Relaxed structures: VSnSe3S

Biaxial strain was applied to a sheet of VSnSe3S in its plane. Positive strain is tensile. Only the atoms relaxed in the strained cells.

A sheet of VSnSe3S, -1.6% biaxial strain in its plane, spin-polarized, relaxed in PBEsol (GPAW):
6
Lattice="3.3926 0 0 0 6.4168 0 0 0 16.1215" pbc="T T F"
Se 0 1.815 6.499
Se 1.696 5.48 6.551
Sn 1.696 3.244 8.015
V 0 6.38 8.19
S 0 4.489 9.486
Se 1.696 1.051 9.624

A sheet of VSnSe3S, -0.8% biaxial strain in its plane, spin-polarized, relaxed in PBEsol (GPAW):
6
Lattice="3.4202 0 0 0 6.469 0 0 0 16.1215" pbc="T T F"
Se 0 1.813 6.509
Se 1.71 5.54 6.57
Sn 1.71 3.271 7.987
V 0 6.43 8.218
S 0 4.518 9.464
Se 1.71 1.07 9.617

A sheet of VSnSe3S, +0.8% biaxial strain in its plane, spin-polarized, relaxed in PBEsol (GPAW):
6
Lattice="3.4754 0 0 0 6.5733 0 0 0 16.1215" pbc="T T F"
Se 0 1.816 6.532
Se 1.738 5.655 6.605
Sn 1.738 3.326 7.942
V 0 6.527 8.265
S 0 4.583 9.424
Se 1.738 1.1 9.597

A sheet of VSnSe3S, +1.6% biaxial strain in its plane, spin-polarized, relaxed in PBEsol (GPAW):
6
Lattice="3.503 0 0 0 6.6255 0 0 0 16.1215" pbc="T T F"
Se 0 1.831 6.549
Se 1.751 5.713 6.617
Sn 1.751 3.36 7.921
V 0 6.571 8.288
S 0 4.605 9.409
Se 1.751 1.109 9.58
